Relaxed structures: MnNi5Ga4

Hydrostatic pressure was applied to MnNi5Ga4. The atoms and the lattice relaxed at each pressure.

MnNi5Ga4 (P4/mmm), spin-polarized, relaxed in r2SCAN (VASP):
{"group": "P4/mmm", "cell": {"a": 2.906, "c": 14.243}, "sites": [["Ga", "2g", 0, 0, 0.2005], ["Ga", "2g", 0, 0, 0.4005], ["Mn", "1a", 0, 0, 0], ["Ni", "1d", 0.5, 0.5, 0.5], ["Ni", "2h", 0.5, 0.5, 0.1036], ["Ni", "2h", 0.5, 0.5, 0.301]]}

MnNi5Ga4 (P4/mmm), spin-polarized, relaxed in PBEsol (GPAW):
{"group": "P4/mmm", "cell": {"a": 2.902, "c": 14.159}, "sites": [["Ga", "2g", 0, 0, 0.1969], ["Ga", "2g", 0, 0, 0.3993], ["Mn", "1a", 0, 0, 0], ["Ni", "1d", 0.5, 0.5, 0.5], ["Ni", "2h", 0.5, 0.5, 0.099], ["Ni", "2h", 0.5, 0.5, 0.299]]}

MnNi5Ga4 (P4/mmm), spin-polarized, relaxed in SOGGA (VASP):
{"group": "P4/mmm", "cell": {"a": 2.887, "c": 14.095}, "sites": [["Ga", "2g", 0, 0, 0.1972], ["Ga", "2g", 0, 0, 0.3994], ["Mn", "1a", 0, 0, 0], ["Ni", "1d", 0.5, 0.5, 0.5], ["Ni", "2h", 0.5, 0.5, 0.0995], ["Ni", "2h", 0.5, 0.5, 0.2992]]}

MnNi5Ga4 (P4/mmm), at 5 GPa, spin-polarized, relaxed in r2SCAN (VASP):
{"group": "P4/mmm", "cell": {"a": 2.879, "c": 14.116}, "sites": [["Ga", "2g", 0, 0, 0.2003], ["Ga", "2g", 0, 0, 0.4003], ["Mn", "1a", 0, 0, 0], ["Ni", "1d", 0.5, 0.5, 0.5], ["Ni", "2h", 0.5, 0.5, 0.1031], ["Ni", "2h", 0.5, 0.5, 0.3008]]}

MnNi5Ga4 (P4/mmm), at 5 GPa, spin-polarized, relaxed in PBEsol (GPAW):
{"group": "P4/mmm", "cell": {"a": 2.876, "c": 14.048}, "sites": [["Ga", "2g", 0, 0, 0.197], ["Ga", "2g", 0, 0, 0.3993], ["Mn", "1a", 0, 0, 0], ["Ni", "1d", 0.5, 0.5, 0.5], ["Ni", "2h", 0.5, 0.5, 0.0989], ["Ni", "2h", 0.5, 0.5, 0.2991]]}

MnNi5Ga4 (P4/mmm), at 5 GPa, spin-polarized, relaxed in SOGGA (VASP):
{"group": "P4/mmm", "cell": {"a": 2.861, "c": 13.978}, "sites": [["Ga", "2g", 0, 0, 0.1973], ["Ga", "2g", 0, 0, 0.3994], ["Mn", "1a", 0, 0, 0], ["Ni", "1d", 0.5, 0.5, 0.5], ["Ni", "2h", 0.5, 0.5, 0.0994], ["Ni", "2h", 0.5, 0.5, 0.2992]]}

MnNi5Ga4 (P4/mmm), at 10 GPa, spin-polarized, relaxed in r2SCAN (VASP):
{"group": "P4/mmm", "cell": {"a": 2.856, "c": 13.988}, "sites": [["Ga", "2g", 0, 0, 0.1999], ["Ga", "2g", 0, 0, 0.4002], ["Mn", "1a", 0, 0, 0], ["Ni", "1d", 0.5, 0.5, 0.5], ["Ni", "2h", 0.5, 0.5, 0.1025], ["Ni", "2h", 0.5, 0.5, 0.3004]]}

MnNi5Ga4 (P4/mmm), at 10 GPa, spin-polarized, relaxed in PBEsol (GPAW):
{"group": "P4/mmm", "cell": {"a": 2.853, "c": 13.945}, "sites": [["Ga", "2g", 0, 0, 0.1971], ["Ga", "2g", 0, 0, 0.3993], ["Mn", "1a", 0, 0, 0], ["Ni", "1d", 0.5, 0.5, 0.5], ["Ni", "2h", 0.5, 0.5, 0.0987], ["Ni", "2h", 0.5, 0.5, 0.299]]}

MnNi5Ga4 (P4/mmm), at 10 GPa, spin-polarized, relaxed in SOGGA (VASP):
{"group": "P4/mmm", "cell": {"a": 2.839, "c": 13.873}, "sites": [["Ga", "2g", 0, 0, 0.1973], ["Ga", "2g", 0, 0, 0.3994], ["Mn", "1a", 0, 0, 0], ["Ni", "1d", 0.5, 0.5, 0.5], ["Ni", "2h", 0.5, 0.5, 0.0992], ["Ni", "2h", 0.5, 0.5, 0.2992]]}

MnNi5Ga4 (P4/mmm), at 20 GPa, spin-polarized, relaxed in r2SCAN (VASP):
{"group": "P4/mmm", "cell": {"a": 2.815, "c": 13.803}, "sites": [["Ga", "2g", 0, 0, 0.1998], ["Ga", "2g", 0, 0, 0.4002], ["Mn", "1a", 0, 0, 0], ["Ni", "1d", 0.5, 0.5, 0.5], ["Ni", "2h", 0.5, 0.5, 0.1021], ["Ni", "2h", 0.5, 0.5, 0.3003]]}

MnNi5Ga4 (P4/mmm), at 20 GPa, spin-polarized, relaxed in PBEsol (GPAW):
{"group": "P4/mmm", "cell": {"a": 2.814, "c": 13.768}, "sites": [["Ga", "2g", 0, 0, 0.1971], ["Ga", "2g", 0, 0, 0.3993], ["Mn", "1a", 0, 0, 0], ["Ni", "1d", 0.5, 0.5, 0.5], ["Ni", "2h", 0.5, 0.5, 0.0984], ["Ni", "2h", 0.5, 0.5, 0.299]]}

MnNi5Ga4 (P4/mmm), at 20 GPa, spin-polarized, relaxed in SOGGA (VASP):
{"group": "P4/mmm", "cell": {"a": 2.8, "c": 13.697}, "sites": [["Ga", "2g", 0, 0, 0.1974], ["Ga", "2g", 0, 0, 0.3994], ["Mn", "1a", 0, 0, 0], ["Ni", "1d", 0.5, 0.5, 0.5], ["Ni", "2h", 0.5, 0.5, 0.0989], ["Ni", "2h", 0.5, 0.5, 0.2991]]}
